Relaxed structures: Cd2SnO4

In Cd2SnO4, a fraction x of the Cd atoms was replaced by Mg. Every composition used one cell of 14 atoms with 4 of these sites, and the atoms and the lattice relaxed.

Cd2SnO4 (Pbam), relaxed in HSE06:
{"group": "Pbam", "cell": {"a": 5.568, "b": 9.968, "c": 3.194}, "sites": [["Cd", "4g", 0.0584, 0.3232, 0], ["O", "4g", 0.2334, 0.0411, 0], ["O", "4h", 0.1375, 0.8096, 0.5], ["Sn", "2b", 0, 0, 0.5]]}

Cd2SnO4 (Pbam), relaxed in r2SCAN+D3(BJ)-ATM:
{"group": "Pbam", "cell": {"a": 5.578, "b": 9.898, "c": 3.193}, "sites": [["Cd", "4g", 0.0604, 0.3234, 0], ["O", "4g", 0.2345, 0.0408, 0], ["O", "4h", 0.1359, 0.8078, 0.5], ["Sn", "2b", 0, 0, 0.5]]}

MgCd3Sn2O8 (Pm), relaxed in HSE06:
{"group": "Pm", "cell": {"a": 5.462, "b": 3.159, "c": 9.891, "beta": 90.13}, "sites": [["Cd", "1a", 0.0527, 0, 0.6745], ["Cd", "1a", 0.4393, 0, 0.1853], ["Cd", "1a", 0.5536, 0, 0.8246], ["Mg", "1a", 0.9427, 0, 0.3201], ["O", "1a", 0.2354, 0, 0.9653], ["O", "1a", 0.2627, 0, 0.4421], ["O", "1a", 0.7394, 0, 0.5337], ["O", "1a", 0.7617, 0, 0.0465], ["O", "1b", 0.1255, 0.5, 0.202], ["O", "1b", 0.3583, 0.5, 0.6838], ["O", "1b", 0.6713, 0.5, 0.3095], ["O", "1b", 0.8597, 0.5, 0.813], ["Sn", "1b", 0.5008, 0.5, 0.4925], ["Sn", "1b", 0.9968, 0.5, 0.0069]]}

MgCd3Sn2O8 (Pm), relaxed in PBEsol:
{"group": "Pm", "cell": {"a": 5.478, "b": 3.166, "c": 9.837, "beta": 90.09}, "sites": [["Cd", "1a", 0.0557, 0, 0.6736], ["Cd", "1a", 0.4359, 0, 0.1847], ["Cd", "1a", 0.5567, 0, 0.8253], ["Mg", "1a", 0.9391, 0, 0.3215], ["O", "1a", 0.239, 0, 0.9674], ["O", "1a", 0.2589, 0, 0.4454], ["O", "1a", 0.7451, 0, 0.5295], ["O", "1a", 0.7586, 0, 0.0445], ["O", "1b", 0.1212, 0.5, 0.2054], ["O", "1b", 0.3629, 0.5, 0.6873], ["O", "1b", 0.6654, 0.5, 0.306], ["O", "1b", 0.8637, 0.5, 0.8098], ["Sn", "1b", 0.5007, 0.5, 0.4928], ["Sn", "1b", 0.9971, 0.5, 0.0069]]}

MgCd3Sn2O8 (Pm), relaxed in r2SCAN:
{"group": "Pm", "cell": {"a": 5.485, "b": 3.164, "c": 9.854, "beta": 90.07}, "sites": [["Cd", "1a", 0.0552, 0, 0.6741], ["Cd", "1a", 0.4369, 0, 0.1849], ["Cd", "1a", 0.5559, 0, 0.8248], ["Mg", "1a", 0.9405, 0, 0.3212], ["O", "1a", 0.2363, 0, 0.9662], ["O", "1a", 0.261, 0, 0.4437], ["O", "1a", 0.7417, 0, 0.5317], ["O", "1a", 0.7601, 0, 0.0453], ["O", "1b", 0.1218, 0.5, 0.204], ["O", "1b", 0.3621, 0.5, 0.6857], ["O", "1b", 0.6678, 0.5, 0.3076], ["O", "1b", 0.863, 0.5, 0.8112], ["Sn", "1b", 0.501, 0.5, 0.4927], ["Sn", "1b", 0.9966, 0.5, 0.0069]]}

MgCd3Sn2O8 (Pm), relaxed in r2SCAN+D3(BJ)-ATM:
{"group": "Pm", "cell": {"a": 5.475, "b": 3.157, "c": 9.817, "beta": 90.05}, "sites": [["Cd", "1a", 0.0558, 0, 0.6739], ["Cd", "1a", 0.4362, 0, 0.1849], ["Cd", "1a", 0.5565, 0, 0.8249], ["Mg", "1a", 0.9399, 0, 0.3215], ["O", "1a", 0.2366, 0, 0.9661], ["O", "1a", 0.2604, 0, 0.4439], ["O", "1a", 0.7424, 0, 0.5313], ["O", "1a", 0.7597, 0, 0.0453], ["O", "1b", 0.1215, 0.5, 0.2046], ["O", "1b", 0.3625, 0.5, 0.6862], ["O", "1b", 0.6676, 0.5, 0.3071], ["O", "1b", 0.8633, 0.5, 0.8107], ["Sn", "1b", 0.501, 0.5, 0.4926], ["Sn", "1b", 0.9966, 0.5, 0.007]]}

Mg3CdSn2O8 (Pm), relaxed in HSE06:
{"group": "Pm", "cell": {"a": 5.264, "b": 3.102, "c": 9.905, "beta": 90.38}, "sites": [["Cd", "1a", 0.5236, 0, 0.8018], ["Mg", "1a", 0.0208, 0, 0.7026], ["Mg", "1a", 0.4743, 0, 0.2129], ["Mg", "1a", 0.9759, 0, 0.2924], ["O", "1a", 0.2028, 0, 0.929], ["O", "1a", 0.2956, 0, 0.4083], ["O", "1a", 0.7136, 0, 0.5773], ["O", "1a", 0.7805, 0, 0.0859], ["O", "1b", 0.2084, 0.5, 0.181], ["O", "1b", 0.2692, 0.5, 0.6633], ["O", "1b", 0.7144, 0.5, 0.3216], ["O", "1b", 0.8241, 0.5, 0.8204], ["Sn", "1b", 0.4997, 0.5, 0.4962], ["Sn", "1b", 0.9971, 0.5, 0.0072]]}

Mg3CdSn2O8 (Pm), relaxed in PBEsol:
{"group": "Pm", "cell": {"a": 5.284, "b": 3.113, "c": 9.891, "beta": 90.46}, "sites": [["Cd", "1a", 0.5258, 0, 0.8023], ["Mg", "1a", 0.0238, 0, 0.7035], ["Mg", "1a", 0.4717, 0, 0.2122], ["Mg", "1a", 0.9733, 0, 0.2936], ["O", "1a", 0.2039, 0, 0.9284], ["O", "1a", 0.2936, 0, 0.4089], ["O", "1a", 0.7188, 0, 0.5763], ["O", "1a", 0.7771, 0, 0.0852], ["O", "1b", 0.2056, 0.5, 0.1828], ["O", "1b", 0.2723, 0.5, 0.6654], ["O", "1b", 0.7117, 0.5, 0.3195], ["O", "1b", 0.8257, 0.5, 0.8182], ["Sn", "1b", 0.5007, 0.5, 0.4967], ["Sn", "1b", 0.996, 0.5, 0.0071]]}

Mg3CdSn2O8 (Pm), relaxed in r2SCAN:
{"group": "Pm", "cell": {"a": 5.272, "b": 3.105, "c": 9.903, "beta": 90.49}, "sites": [["Cd", "1a", 0.5251, 0, 0.8027], ["Mg", "1a", 0.0225, 0, 0.7027], ["Mg", "1a", 0.4725, 0, 0.2124], ["Mg", "1a", 0.9745, 0, 0.2931], ["O", "1a", 0.2041, 0, 0.93], ["O", "1a", 0.2941, 0, 0.4088], ["O", "1a", 0.7172, 0, 0.5765], ["O", "1a", 0.7767, 0, 0.0846], ["O", "1b", 0.2056, 0.5, 0.1823], ["O", "1b", 0.2717, 0.5, 0.6646], ["O", "1b", 0.7125, 0.5, 0.3203], ["O", "1b", 0.8271, 0.5, 0.8187], ["Sn", "1b", 0.5004, 0.5, 0.4964], ["Sn", "1b", 0.9961, 0.5, 0.0071]]}

Mg3CdSn2O8 (Pm), relaxed in r2SCAN+D3(BJ)-ATM:
{"group": "Pm", "cell": {"a": 5.257, "b": 3.098, "c": 9.869, "beta": 90.53}, "sites": [["Cd", "1a", 0.5263, 0, 0.8035], ["Mg", "1a", 0.0238, 0, 0.7021], ["Mg", "1a", 0.471, 0, 0.2118], ["Mg", "1a", 0.9733, 0, 0.2938], ["O", "1a", 0.2059, 0, 0.9314], ["O", "1a", 0.2927, 0, 0.4095], ["O", "1a", 0.7195, 0, 0.5755], ["O", "1a", 0.7738, 0, 0.0832], ["O", "1b", 0.2036, 0.5, 0.1832], ["O", "1b", 0.2735, 0.5, 0.6653], ["O", "1b", 0.711, 0.5, 0.3194], ["O", "1b", 0.829, 0.5, 0.8177], ["Sn", "1b", 0.5009, 0.5, 0.4964], ["Sn", "1b", 0.9956, 0.5, 0.0071]]}

Mg2SnO4 (Pbam), relaxed in r2SCAN+D3(BJ)-ATM:
{"group": "Pbam", "cell": {"a": 5.133, "b": 9.802, "c": 3.062}, "sites": [["Mg", "4g", 0.0198, 0.2881, 0], ["O", "4g", 0.2112, 0.088, 0], ["O", "4h", 0.2186, 0.8237, 0.5], ["Sn", "2b", 0, 0, 0.5]]}
